Relaxed structures: ZrTiN2Cl2

In ZrTiN2Cl2, every Cl atom was replaced by Br or I. Each began in the structure of ZrTiN2Cl2, and the atoms and the lattice relaxed within its symmetry.

ZrTiN2Br2 (Pmm2), held on the lattice of ZrTiN2Cl2, relaxed in PBE+D3(BJ) (VASP):
{"group": "Pmm2", "cell": {"a": 3.394, "b": 4.026, "c": 7.921}, "sites": [["Br", "1a", 0, 0, 0.3676], ["Br", "1d", 0.5, 0.5, 0.653], ["N", "1a", 0, 0, 0.944], ["N", "1d", 0.5, 0.5, 0.0331], ["Ti", "1b", 0, 0.5, 0.8983], ["Zr", "1c", 0.5, 0, 0.1041]]}
